Relaxed structures: Ba2LaRuO6

Biaxial strain was applied to Ba2LaRuO6 in the (100) plane. Positive strain is tensile. The atoms and the rest of the lattice relaxed, so that the only stress is the imposed one.

Ba2LaRuO6 (P-1), -0.5% biaxial strain in the (100) plane, spin-polarized, not the ground state, relaxed in HSE06:
{"group": "P-1", "cell": {"a": 5.978, "b": 6.009, "c": 6.012, "alpha": 60.83, "beta": 60.44, "gamma": 60.32}, "sites": [["Ba", "2i", 0.2486, 0.2542, 0.2513], ["La", "1a", 0, 0, 0], ["O", "2i", 0.2388, 0.3083, 0.7424], ["O", "2i", 0.2722, 0.7797, 0.672], ["O", "2i", 0.3078, 0.7007, 0.2397], ["Ru", "1h", 0.5, 0.5, 0.5]]}

Ba2LaRuO6 (P-1), -0.5% biaxial strain in the (100) plane, spin-polarized, not the ground state, relaxed in PBEsol:
{"group": "P-1", "cell": {"a": 5.94, "b": 5.973, "c": 5.984, "alpha": 61.1, "beta": 60.54, "gamma": 60.51}, "sites": [["Ba", "2i", 0.2486, 0.2503, 0.256], ["La", "1a", 0, 0, 0], ["O", "2i", 0.2326, 0.7494, 0.3125], ["O", "2i", 0.2747, 0.6661, 0.7872], ["O", "2i", 0.3079, 0.2371, 0.6975], ["Ru", "1h", 0.5, 0.5, 0.5]]}

Ba2LaRuO6 (P-1), -0.5% biaxial strain in the (100) plane, spin-polarized, not the ground state, relaxed in r2SCAN:
{"group": "P-1", "cell": {"a": 5.996, "b": 6.03, "c": 6.033, "alpha": 60.9, "beta": 60.46, "gamma": 60.35}, "sites": [["Ba", "2i", 0.2486, 0.2539, 0.2513], ["La", "1a", 0, 0, 0], ["O", "2i", 0.2383, 0.3076, 0.7439], ["O", "2i", 0.2719, 0.7806, 0.6723], ["O", "2i", 0.3064, 0.7008, 0.2398], ["Ru", "1h", 0.5, 0.5, 0.5]]}

Ba2LaRuO6 (P-1), -0.5% biaxial strain in the (100) plane, spin-polarized, not the ground state, relaxed in r2SCAN+rVV10:
{"group": "P-1", "cell": {"a": 5.973, "b": 6.008, "c": 6.009, "alpha": 60.96, "beta": 60.53, "gamma": 60.35}, "sites": [["Ba", "2i", 0.2487, 0.2536, 0.2515], ["La", "1a", 0, 0, 0], ["O", "2i", 0.238, 0.3075, 0.7417], ["O", "2i", 0.2693, 0.7814, 0.6719], ["O", "2i", 0.309, 0.7005, 0.237], ["Ru", "1h", 0.5, 0.5, 0.5]]}

Ba2LaRuO6 (P-1), +0.5% biaxial strain in the (100) plane, spin-polarized, not the ground state, relaxed in HSE06:
{"group": "P-1", "cell": {"a": 5.996, "b": 6.005, "c": 6.059, "alpha": 60.57, "beta": 60.46, "gamma": 60.42}, "sites": [["Ba", "2i", 0.2471, 0.2488, 0.258], ["La", "1a", 0, 0, 0], ["O", "2i", 0.2454, 0.6983, 0.3015], ["O", "2i", 0.2721, 0.2776, 0.7769], ["O", "2i", 0.2999, 0.7595, 0.6933], ["Ru", "1h", 0.5, 0.5, 0.5]]}

Ba2LaRuO6 (P-1), +0.5% biaxial strain in the (100) plane, spin-polarized, not the ground state, relaxed in PBEsol:
{"group": "P-1", "cell": {"a": 5.953, "b": 5.973, "c": 6.044, "alpha": 90.22, "beta": 119.45, "gamma": 119.6}, "sites": [["Ba", "2i", 0.4947, 0.2486, 0.7401], ["La", "1a", 0, 0, 0], ["O", "2i", 0.0112, 0.7668, 0.3117], ["O", "2i", 0.0542, 0.722, 0.7841], ["O", "2i", 0.4555, 0.6948, 0.6966], ["Ru", "1g", 0, 0.5, 0.5]]}

Ba2LaRuO6 (P-1), +0.5% biaxial strain in the (100) plane, spin-polarized, not the ground state, relaxed in r2SCAN:
{"group": "P-1", "cell": {"a": 6.016, "b": 6.027, "c": 6.086, "alpha": 60.53, "beta": 60.43, "gamma": 60.38}, "sites": [["Ba", "2i", 0.2472, 0.2487, 0.2574], ["La", "1a", 0, 0, 0], ["O", "2i", 0.2454, 0.6979, 0.3003], ["O", "2i", 0.2721, 0.2763, 0.7774], ["O", "2i", 0.2978, 0.7605, 0.6936], ["Ru", "1h", 0.5, 0.5, 0.5]]}

Ba2LaRuO6 (P-1), +0.5% biaxial strain in the (100) plane, spin-polarized, not the ground state, relaxed in r2SCAN+rVV10:
{"group": "P-1", "cell": {"a": 5.995, "b": 6.005, "c": 6.069, "alpha": 60.5, "beta": 60.4, "gamma": 60.36}, "sites": [["Ba", "2i", 0.2472, 0.2486, 0.2571], ["La", "1a", 0, 0, 0], ["O", "2i", 0.2446, 0.6982, 0.3008], ["O", "2i", 0.2716, 0.2764, 0.7786], ["O", "2i", 0.2985, 0.7611, 0.6932], ["Ru", "1h", 0.5, 0.5, 0.5]]}

Ba2LaRuO6 (P-1), +1% biaxial strain in the (100) plane, spin-polarized, not the ground state, relaxed in HSE06:
{"group": "P-1", "cell": {"a": 5.987, "b": 5.995, "c": 6.047, "alpha": 61.02, "beta": 60.91, "gamma": 60.85}, "sites": [["Ba", "2i", 0.2473, 0.2491, 0.2597], ["La", "1a", 0, 0, 0], ["O", "2i", 0.2458, 0.6983, 0.3011], ["O", "2i", 0.2718, 0.2785, 0.7748], ["O", "2i", 0.3011, 0.7593, 0.6936], ["Ru", "1h", 0.5, 0.5, 0.5]]}

Ba2LaRuO6 (P-1), +1% biaxial strain in the (100) plane, spin-polarized, not the ground state, relaxed in PBEsol:
{"group": "P-1", "cell": {"a": 5.944, "b": 5.962, "c": 6.036, "alpha": 61.12, "beta": 60.92, "gamma": 60.84}, "sites": [["Ba", "2i", 0.2454, 0.2487, 0.2617], ["La", "1a", 0, 0, 0], ["O", "2i", 0.2409, 0.6952, 0.3034], ["O", "2i", 0.2699, 0.2789, 0.7823], ["O", "2i", 0.302, 0.7664, 0.6887], ["Ru", "1h", 0.5, 0.5, 0.5]]}

Ba2LaRuO6 (P-1), +1% biaxial strain in the (100) plane, spin-polarized, not the ground state, relaxed in r2SCAN:
{"group": "P-1", "cell": {"a": 6.008, "b": 6.017, "c": 6.074, "alpha": 60.98, "beta": 60.87, "gamma": 60.81}, "sites": [["Ba", "2i", 0.2473, 0.2489, 0.2591], ["La", "1a", 0, 0, 0], ["O", "2i", 0.2455, 0.6984, 0.3001], ["O", "2i", 0.2716, 0.2773, 0.7754], ["O", "2i", 0.2993, 0.7601, 0.694], ["Ru", "1h", 0.5, 0.5, 0.5]]}

Ba2LaRuO6 (P-1), +1% biaxial strain in the (100) plane, spin-polarized, not the ground state, relaxed in r2SCAN+rVV10:
{"group": "P-1", "cell": {"a": 5.987, "b": 5.995, "c": 6.056, "alpha": 60.96, "beta": 60.85, "gamma": 60.79}, "sites": [["Ba", "2i", 0.2473, 0.2487, 0.2587], ["La", "1a", 0, 0, 0], ["O", "2i", 0.2448, 0.6986, 0.3004], ["O", "2i", 0.2711, 0.2775, 0.7766], ["O", "2i", 0.2998, 0.7609, 0.6935], ["Ru", "1h", 0.5, 0.5, 0.5]]}

Ba2LaRuO6 (P-1), +1% biaxial strain in the (100) plane, other dimensions held, spin-polarized, not the ground state, relaxed in HSE06:
{"group": "P-1", "cell": {"a": 6.024, "b": 6.037, "c": 6.093, "alpha": 60.53, "beta": 60.45, "gamma": 60.41}, "sites": [["Ba", "2i", 0.2467, 0.2489, 0.2584], ["La", "1a", 0, 0, 0], ["O", "2i", 0.2466, 0.6983, 0.3008], ["O", "2i", 0.2728, 0.2772, 0.7747], ["O", "2i", 0.2985, 0.7582, 0.6941], ["Ru", "1h", 0.5, 0.5, 0.5]]}

Ba2LaRuO6 (P-1), +1% biaxial strain in the (100) plane, other dimensions held, spin-polarized, not the ground state, relaxed in PBEsol:
{"group": "P-1", "cell": {"a": 5.982, "b": 6.007, "c": 6.074, "alpha": 90.28, "beta": 119.4, "gamma": 119.61}, "sites": [["Ba", "2i", 0.4947, 0.2486, 0.7396], ["La", "1a", 0, 0, 0], ["O", "2i", 0.0115, 0.7653, 0.3108], ["O", "2i", 0.053, 0.7224, 0.7822], ["O", "2i", 0.455, 0.6949, 0.697], ["Ru", "1g", 0, 0.5, 0.5]]}

Ba2LaRuO6 (P-1), +1% biaxial strain in the (100) plane, other dimensions held, spin-polarized, not the ground state, relaxed in r2SCAN:
{"group": "P-1", "cell": {"a": 6.044, "b": 6.06, "c": 6.12, "alpha": 60.49, "beta": 60.42, "gamma": 60.37}, "sites": [["Ba", "2i", 0.2467, 0.2487, 0.2579], ["La", "1a", 0, 0, 0], ["O", "2i", 0.2464, 0.6978, 0.2998], ["O", "2i", 0.2726, 0.276, 0.7757], ["O", "2i", 0.2966, 0.7594, 0.6941], ["Ru", "1h", 0.5, 0.5, 0.5]]}

Ba2LaRuO6 (P-1), +1% biaxial strain in the (100) plane, other dimensions held, spin-polarized, not the ground state, relaxed in r2SCAN+rVV10:
{"group": "P-1", "cell": {"a": 6.023, "b": 6.037, "c": 6.099, "alpha": 90.28, "beta": 119.55, "gamma": 119.64}, "sites": [["Ba", "2i", 0.4957, 0.2485, 0.7426], ["La", "1a", 0, 0, 0], ["O", "2i", 0.0087, 0.7597, 0.3059], ["O", "2i", 0.0491, 0.7241, 0.7767], ["O", "2i", 0.4541, 0.6983, 0.6997], ["Ru", "1g", 0, 0.5, 0.5]]}
